Crystal record: Ti2ZrS2Se4 (P3m1)

Ti2ZrS2Se4 was modelled from Hf2ZrS2Se4 (P3m1; itself made from HfSe2 by substitution) by replacing Hf by Ti.

How was it computed?
Structure relaxed by r2SCAN+rVV10 in the program VASP. Relaxed separately: rev-vdW-DF2 (VASP).

Computing times, on virtual CPUs of a shared Intel Xeon server
Method | k-points | One run
r2SCAN+rVV10 (VASP) | 9×9×2 | 3.7 min on 2 CPUs
rev-vdW-DF2 (VASP) | 9×9×2 | 3 min on 1 CPU
rSCAN (VASP) | 9×9×2 | 30 min on 1 CPU
One run is the wall time to compute the 9-atom cell from scratch, at fixed geometry with those k-points, plus any analysis of its bands, orbitals and charges, which differs between methods.

The formation energy's elemental references include the S8 molecule. The density of states is a broadened average over interpolated bands, and can be 20% or more from the value at the Fermi level itself.

Where are the atoms?
{"space_group": "P3m1 (No. 156)", "abc_angstrom": [3.594, 3.594, 17.995], "angles": [90, 90, 120], "sites": [["S", "1b", 0.3333, 0.6667, 0.4104], ["S", "1b", 0.3333, 0.6667, 0.7503], ["Se", "1c", 0.6667, 0.3333, 0.2531], ["Se", "1b", 0.3333, 0.6667, 0.0842], ["Se", "1c", 0.6667, 0.3333, 0.5761], ["Se", "1c", 0.6667, 0.3333, 0.9169], ["Zr", "1a", 0, 0, 0.6692], ["Ti", "1a", 0, 0, 0.0007], ["Ti", "1a", 0, 0, 0.3391]]}

What does the calculation predict?
Method | Formation energy (eV/atom) | Volume per atom (Å³) | Density of states at E_F (states/eV per atom)
r2SCAN+rVV10 | −1.474 | 22.36 | 0.14
rev-vdW-DF2 | −1.318 | 21.77 | 0.24

It has no band gap in r2SCAN+rVV10, and the states at the Fermi level are mainly Ti d.